Relaxed structures: ZnAl3

In ZnAl3, every Al atom was replaced by Mg, Si or Ga. Each began in the structure of ZnAl3, and the atoms and the lattice relaxed within its symmetry.

ZnAl3 (P-6m2), relaxed in PBEsol (our DFT code):
{"group": "P-6m2", "cell": {"a": 2.813, "c": 9.26}, "sites": [["Al", "1b", 0, 0, 0.5], ["Al", "2h", "1/3", "2/3", 0.2432], ["Zn", "1a", 0, 0, 0]]}

ZnAl3 (P-6m2), relaxed in LDA (VASP):
{"group": "P-6m2", "cell": {"a": 2.793, "c": 9.177}, "sites": [["Al", "1b", 0, 0, 0.5], ["Al", "2h", "1/3", "2/3", 0.242], ["Zn", "1a", 0, 0, 0]]}

ZnAl3 (P-6m2), relaxed in BEEF-vdW (VASP):
{"group": "P-6m2", "cell": {"a": 2.83, "c": 9.41}, "sites": [["Al", "1b", 0, 0, 0.5], ["Al", "2h", "1/3", "2/3", 0.2475], ["Zn", "1a", 0, 0, 0]]}

ZnAl3 (P-6m2), relaxed in SCAN (VASP):
{"group": "P-6m2", "cell": {"a": 2.809, "c": 9.23}, "sites": [["Al", "1b", 0, 0, 0.5], ["Al", "2h", "1/3", "2/3", 0.241], ["Zn", "1a", 0, 0, 0]]}

ZnAl3 (P-6m2), relaxed in HSE06 (our DFT code):
{"group": "P-6m2", "cell": {"a": 2.835, "c": 9.358}, "sites": [["Al", "1b", 0, 0, 0.5], ["Al", "2h", "1/3", "2/3", 0.2475], ["Zn", "1a", 0, 0, 0]]}

ZnAl3 (P-6m2), relaxed in HISS (our DFT code):
{"group": "P-6m2", "cell": {"a": 2.822, "c": 9.317}, "sites": [["Al", "1b", 0, 0, 0.5], ["Al", "2h", "1/3", "2/3", 0.2469], ["Zn", "1a", 0, 0, 0]]}

ZnMg3 (P-6m2), relaxed in r2SCAN (our DFT code):
{"group": "P-6m2", "cell": {"a": 3.131, "c": 9.577}, "sites": [["Mg", "1b", 0, 0, 0.5], ["Mg", "2h", "1/3", "2/3", 0.2282], ["Zn", "1a", 0, 0, 0]]}

ZnMg3 (P-6m2), relaxed in PBEsol (our DFT code):
{"group": "P-6m2", "cell": {"a": 3.122, "c": 9.577}, "sites": [["Mg", "1b", 0, 0, 0.5], ["Mg", "2h", "1/3", "2/3", 0.2278], ["Zn", "1a", 0, 0, 0]]}

ZnMg3 (P-6m2), relaxed in LDA (VASP):
{"group": "P-6m2", "cell": {"a": 3.084, "c": 9.43}, "sites": [["Mg", "1b", 0, 0, 0.5], ["Mg", "2h", "1/3", "2/3", 0.2271], ["Zn", "1a", 0, 0, 0]]}

ZnMg3 (P-6m2), relaxed in BEEF-vdW (VASP):
{"group": "P-6m2", "cell": {"a": 3.159, "c": 9.717}, "sites": [["Mg", "1b", 0, 0, 0.5], ["Mg", "2h", "1/3", "2/3", 0.2317], ["Zn", "1a", 0, 0, 0]]}

ZnMg3 (P-6m2), relaxed in SCAN (VASP):
{"group": "P-6m2", "cell": {"a": 3.123, "c": 9.532}, "sites": [["Mg", "1b", 0, 0, 0.5], ["Mg", "2h", "1/3", "2/3", 0.2258], ["Zn", "1a", 0, 0, 0]]}

ZnMg3 (P-6m2), relaxed in HSE06 (our DFT code):
{"group": "P-6m2", "cell": {"a": 3.126, "c": 9.813}, "sites": [["Mg", "1b", 0, 0, 0.5], ["Mg", "2h", "1/3", "2/3", 0.2316], ["Zn", "1a", 0, 0, 0]]}

ZnMg3 (P-6m2), relaxed in HISS (our DFT code):
{"group": "P-6m2", "cell": {"a": 3.127, "c": 9.805}, "sites": [["Mg", "1b", 0, 0, 0.5], ["Mg", "2h", "1/3", "2/3", 0.2311], ["Zn", "1a", 0, 0, 0]]}

ZnSi3 (P-6m2), unstable to distortion according to a learned potential, relaxed in PBEsol (our DFT code):
{"group": "P-6m2", "cell": {"a": 2.618, "c": 9.659}, "sites": [["Si", "1b", 0, 0, 0.5], ["Si", "2h", "1/3", "2/3", 0.2586], ["Zn", "1a", 0, 0, 0]]}

ZnSi3 (P-6m2), unstable to distortion according to a learned potential, relaxed in LDA (VASP):
{"group": "P-6m2", "cell": {"a": 2.606, "c": 9.648}, "sites": [["Si", "1b", 0, 0, 0.5], ["Si", "2h", "1/3", "2/3", 0.2568], ["Zn", "1a", 0, 0, 0]]}

ZnSi3 (P-6m2), unstable to distortion according to a learned potential, relaxed in BEEF-vdW (VASP):
{"group": "P-6m2", "cell": {"a": 2.639, "c": 9.824}, "sites": [["Si", "1b", 0, 0, 0.5], ["Si", "2h", "1/3", "2/3", 0.2644], ["Zn", "1a", 0, 0, 0]]}

ZnSi3 (P-6m2), unstable to distortion according to a learned potential, relaxed in SCAN (VASP):
{"group": "P-6m2", "cell": {"a": 2.61, "c": 9.636}, "sites": [["Si", "1b", 0, 0, 0.5], ["Si", "2h", "1/3", "2/3", 0.2585], ["Zn", "1a", 0, 0, 0]]}

ZnSi3 (P-6m2), unstable to distortion according to a learned potential, relaxed in HSE06 (our DFT code):
{"group": "P-6m2", "cell": {"a": 2.666, "c": 9.553}, "sites": [["Si", "1b", 0, 0, 0.5], ["Si", "2h", "1/3", "2/3", 0.2627], ["Zn", "1a", 0, 0, 0]]}

ZnSi3 (P-6m2), unstable to distortion according to a learned potential, relaxed in HISS (our DFT code):
{"group": "P-6m2", "cell": {"a": 2.648, "c": 9.508}, "sites": [["Si", "1b", 0, 0, 0.5], ["Si", "2h", "1/3", "2/3", 0.2634], ["Zn", "1a", 0, 0, 0]]}

ZnGa3 (P-6m2), held on the lattice of ZnAl3, relaxed in r2SCAN (our DFT code):
{"group": "P-6m2", "cell": {"a": 2.803, "c": 9.221}, "sites": [["Ga", "1b", 0, 0, 0.5], ["Ga", "2h", "1/3", "2/3", 0.2392], ["Zn", "1a", 0, 0, 0]]}

ZnGa3 (P-6m2), held on the lattice of ZnAl3, relaxed in PBEsol (our DFT code):
{"group": "P-6m2", "cell": {"a": 2.814, "c": 9.257}, "sites": [["Ga", "1b", 0, 0, 0.5], ["Ga", "2h", "1/3", "2/3", 0.2392], ["Zn", "1a", 0, 0, 0]]}

ZnGa3 (P-6m2), held on the lattice of ZnAl3, relaxed in LDA (VASP):
{"group": "P-6m2", "cell": {"a": 2.793, "c": 9.178}, "sites": [["Ga", "1b", 0, 0, 0.5], ["Ga", "2h", "1/3", "2/3", 0.2384], ["Zn", "1a", 0, 0, 0]]}

ZnGa3 (P-6m2), held on the lattice of ZnAl3, relaxed in BEEF-vdW (VASP):
{"group": "P-6m2", "cell": {"a": 2.829, "c": 9.414}, "sites": [["Ga", "1b", 0, 0, 0.5], ["Ga", "2h", "1/3", "2/3", 0.2411], ["Zn", "1a", 0, 0, 0]]}

ZnGa3 (P-6m2), held on the lattice of ZnAl3, relaxed in SCAN (VASP):
{"group": "P-6m2", "cell": {"a": 2.809, "c": 9.23}, "sites": [["Ga", "1b", 0, 0, 0.5], ["Ga", "2h", "1/3", "2/3", 0.238], ["Zn", "1a", 0, 0, 0]]}

ZnGa3 (P-6m2), held on the lattice of ZnAl3, relaxed in HSE06 (our DFT code):
{"group": "P-6m2", "cell": {"a": 2.835, "c": 9.359}, "sites": [["Ga", "1b", 0, 0, 0.5], ["Ga", "2h", "1/3", "2/3", 0.2421], ["Zn", "1a", 0, 0, 0]]}

ZnGa3 (P-6m2), held on the lattice of ZnAl3, relaxed in HISS (our DFT code):
{"group": "P-6m2", "cell": {"a": 2.822, "c": 9.317}, "sites": [["Ga", "1b", 0, 0, 0.5], ["Ga", "2h", "1/3", "2/3", 0.2421], ["Zn", "1a", 0, 0, 0]]}
